Computed properties of HfZrTi2S4Se4 (C2/m)

HfZrTi2S4Se4 was derived from HfTiS2Se2 (P-3m1; itself made from HfS2 by substitution) by replacing 50% of the Hf by Zr in an ordered pattern.

r2SCAN+D3(BJ): meta-GGA DFT (VASP), gave the structure
rev-vdW-DF2: plane-wave DFT (VASP), relaxed for itself
BEEF-vdW: plane-wave DFT (VASP), at the r2SCAN+D3(BJ) geometry

Computing times, on virtual CPUs of a shared Intel Xeon server
Method | k-points | One run
r2SCAN+D3(BJ) (VASP) | 8×8×8 | not given
r2SCAN+D3(BJ) (GPAW) | 8×8×8 | 44 min on 8 CPUs
rev-vdW-DF2 (VASP) | 8×8×8 | not given
BEEF-vdW (VASP) | 8×8×8 | not given
One run is the wall time to compute the 12-atom cell from scratch, at fixed geometry with those k-points, plus any analysis of its bands, orbitals and charges, which differs between methods.

The formation energy's elemental references include the S8 molecule. BEEF-vdW is a GGA with nonlocal correlation for dispersion forces, fitted with surface chemistry in mind. The density of states is a broadened average over interpolated bands, and can be 20% or more from the value at the Fermi level itself.

data_HfZrTi2S4Se4
_symmetry_space_group_name_H-M 'C2/m'
_symmetry_Int_Tables_number 12
_cell_length_a 24.462
_cell_length_b 3.595
_cell_length_c 6.223
_cell_angle_alpha 90
_cell_angle_beta 104.73
_cell_angle_gamma 90
loop_
_atom_site_label
_atom_site_fract_x
_atom_site_fract_y
_atom_site_fract_z
S1 0.3062 0 0.1394
S2 0.1939 0 0.3606
Ti1 0.75 0 0.2499
Se1 0.0689 0 0.905
Se2 0.5693 0 0.3998
Zr1 0 0 0.5
Hf1 0 0.5 0

Property | Method and value
Formation energy (eV/atom) | r2SCAN+D3(BJ) gives −1.520, rev-vdW-DF2 gives −1.367
Volume per atom (Å³) | r2SCAN+D3(BJ) gives 22.05, rev-vdW-DF2 gives 21.69
Density of states within 0.4 eV of E_F (states/eV per atom) | r2SCAN+D3(BJ) gives 0.30, rev-vdW-DF2 gives 0.36, BEEF-vdW gives 0.37

It has no band gap in r2SCAN+D3(BJ), and the states at the Fermi level are mainly Ti d.